Relaxed structures: ZrNiGe2

Films of ZrNiGe2 with (100) faces were cut to different thicknesses. Each has the bulk's composition, and bare surfaces. Indices refer to the conventional cell of the ordered crystal (Pmn21). The in-plane lattice was held at the bulk's, and all atoms relaxed.

The (100) surface of ZrNiGe2 (Pmn21), 3.9 Å film, relaxed in PBE (GPAW):
8
Lattice="6.0794 0 0 0 5.5046 0 0 0 14.974" pbc="T T F"
Ge 0.463 4.946 6.018
Ni 0.297 1.932 6.464
Ge 4.458 3.435 6.721
Zr 4.159 0.696 7.088
Zr 1.921 3.448 7.886
Ge 1.622 0.683 8.253
Ni 5.782 4.685 8.51
Ge 5.616 2.194 8.956

The (100) surface of ZrNiGe2 (Pmn21), 5.9 Å film, relaxed in PBE (GPAW):
12
Lattice="6.0794 0 0 0 5.5046 0 0 0 16.948" pbc="T T F"
Ge 4.497 3.365 6.27
Ge 0.7 4.959 6.364
Ni 0.601 2.149 6.705
Zr 3.775 0.538 6.779
Ge 1.637 0.801 8.474
Ge 5.14 2.134 8.474
Zr 2.388 3.526 8.474
Ni 5.396 4.545 8.474
Zr 3.775 0.538 10.169
Ni 0.601 2.149 10.243
Ge 0.7 4.959 10.584
Ge 4.497 3.365 10.678

The (100) surface of ZrNiGe2 (Pmn21), 7.9 Å film, relaxed in PBE (GPAW):
16
Lattice="6.0794 0 0 0 5.5046 0 0 0 18.9221" pbc="T T F"
Ge 4.518 3.399 6.377
Ge 0.622 4.976 6.383
Zr 3.877 0.629 6.707
Ni 0.487 1.994 6.674
Ge 1.808 0.906 8.412
Zr 2.423 3.586 8.35
Ni 5.314 4.569 8.511
Ge 5.266 1.96 8.621
Ge 0.813 4.712 10.301
Ni 0.766 1.816 10.411
Ge 4.272 3.658 10.51
Zr 3.657 0.834 10.572
Zr 2.202 3.381 12.215
Ni 5.593 4.746 12.248
Ge 1.561 0.647 12.545
Ge 5.457 2.223 12.539
